Relaxed structures: Al2PSb

Films of Al2PSb with (11-20) faces were cut to different thicknesses. Each has the bulk's composition, and bare surfaces. Indices refer to the conventional cell of the ordered crystal (R3m). The in-plane lattice was held at the bulk's, and all atoms relaxed.

The (11-20) surface of Al2PSb (R3m), 12.4 Å film, relaxed in PBE (VASP):
24
Lattice="7.2117 0.0006 0 -2.3796 6.7682 0 0 0 23.3486" pbc="T T F"
Sb 3.577 2.629 5.923
P -1.222 5.904 6.656
Al 3.229 0.194 6.921
Al 5.779 3.6 7.183
Al 2.363 3.227 8.269
Sb 2.539 5.85 8.575
Al 0.227 0.002 8.661
P 0.1 2.471 8.651
Sb 3.697 2.513 10.482
Al -0.954 3.396 10.665
P -1.108 5.87 10.694
Al 1.156 6.649 10.71
Al 2.346 3.265 12.639
Al 0.236 0.012 12.684
P 0.082 2.486 12.655
Sb 2.507 5.897 12.867
Al -0.963 3.386 14.688
P -1.09 5.855 14.697
Sb 3.729 2.466 14.774
Al 1.173 6.611 15.08
Al 6.968 0.216 16.165
Al 2.04 3.578 16.427
P -0.032 2.52 16.692
Sb 2.387 6.013 17.426

The (11-20) surface of Al2PSb (R3m), 16.6 Å film, relaxed in PBE (VASP):
32
Lattice="7.2117 0.0006 0 -2.3796 6.7682 0 0 0 27.488" pbc="T T F"
Sb 3.557 2.643 5.918
P -1.251 5.909 6.693
Al 3.201 0.206 6.904
Al 5.749 3.601 7.218
Al 2.338 3.237 8.263
Sb 2.521 5.86 8.53
Al 0.205 0.009 8.701
P 0.08 2.48 8.697
Sb 3.68 2.526 10.469
Al 1.128 6.663 10.645
Al -0.974 3.41 10.714
P -1.129 5.884 10.743
Al 2.329 3.295 12.614
Al 0.214 0.021 12.75
P 0.076 2.496 12.718
Sb 2.507 5.909 12.758
Sb 3.697 2.525 14.73
Al -0.976 3.405 14.739
P -1.114 5.88 14.77
Al 1.139 6.679 14.874
P 0.061 2.5 16.746
Al 0.216 0.026 16.774
Al 2.318 3.279 16.843
Sb 2.491 5.91 17.019
Al -0.984 3.393 18.787
P -1.11 5.864 18.792
Sb 3.711 2.475 18.958
Al 1.149 6.621 19.225
Al 6.939 0.217 20.27
Al 2.011 3.591 20.584
P -0.061 2.524 20.795
Sb 2.367 6.027 21.57
